Computed properties of VZnGa2 (I-4m2)

The starting structure is a calculated one from the Alexandria database (agm003637246).

Method
We optimised the atoms and lattice with plane-wave PBEsol in our DFT code, keeping the symmetry. We then ran the hybrid HSE06 (our DFT code) and r2SCAN (GPAW) on the result. For comparison we relaxed it with the machine-learned potential PET-OMat-S.

Computing times, on virtual CPUs of a shared AMD EPYC server
Method | k-points | One run
PBEsol (our DFT code) | 11×11×11 | 31 s on 1 CPU
MVS (VASP) | 11×11×11 | not given
r2SCAN (GPAW) | 11×11×11 | not given
HSE06 (our DFT code) | 10×10×10 | 37 s on 6 CPUs
PET-OMat-S | n/a | under 1 s on 1 CPU
PBEsol+DMFT (w2dynamics) | 10×10×10 | not given
One run is the wall time to compute the 4-atom cell from scratch, at fixed geometry with those k-points, plus any analysis of its bands, orbitals and charges, which differs between methods. DMFT's k-points and times are for primitive cells, which can have fewer atoms, and one run covers its bands and all the iterations of its loop.

The Fermi velocity is from interpolated bands, which at times puts it 10 to 20% too low. HSE06 tends to make a metal's bands too wide and its moments too large, so a GGA is often nearer to measurement. The density of states is a broadened average over interpolated bands, and can be 20% or more from the value at the Fermi level itself.

Structure
The crystal is tetragonal (I-4m2). Its primitive cell in fractional coordinates:
a, b, c = 3.627, 3.627, 4.981 Å; α, β, γ = 111.35°, 111.35°, 90°
V 0 0 0
Zn 0.25 0.75 0.5
Ga 0.5 0.5 0
Ga 0.75 0.25 0.5

Stability
At 0 K, PBEsol finds no imaginary vibration at the zone centre.

Properties
Property | Method and value
Formation energy (eV/atom) | PBEsol gives −0.156, PET-OMat-S gives −0.116
Volume per atom (Å³) | PBEsol gives 14.04, PET-OMat-S gives 14.75
Bulk modulus (GPa) | PBEsol gives 129, PET-OMat-S gives 105
Density of states at E_F (states/eV per atom) | PBEsol gives 0.49, HSE06 gives 0.33, r2SCAN gives 0.43
Shear modulus (GPa) | PBEsol gives 80, PET-OMat-S gives 68
Debye temperature from elasticity (K) | PBEsol gives 445, PET-OMat-S gives 412
Highest phonon at Γ (cm⁻¹) | PBEsol gives 282, PET-OMat-S gives 262
Mean Fermi velocity (10⁵ m/s) | PBEsol gives 3.7, HSE06 gives 5.5, r2SCAN gives 4.2

It has no band gap in PBEsol, and the states at the Fermi level are mainly V d. It has none in HSE06 either. Dynamical mean-field theory (PBEsol+DMFT in w2dynamics; U = 4.9 eV and J = 0.64 eV on V d) describes the paramagnet at 600 K. Such results depend on U and J. The paramagnet is a Fermi liquid. It has a mass enhancement of 1.4 and no large unscreened d moment.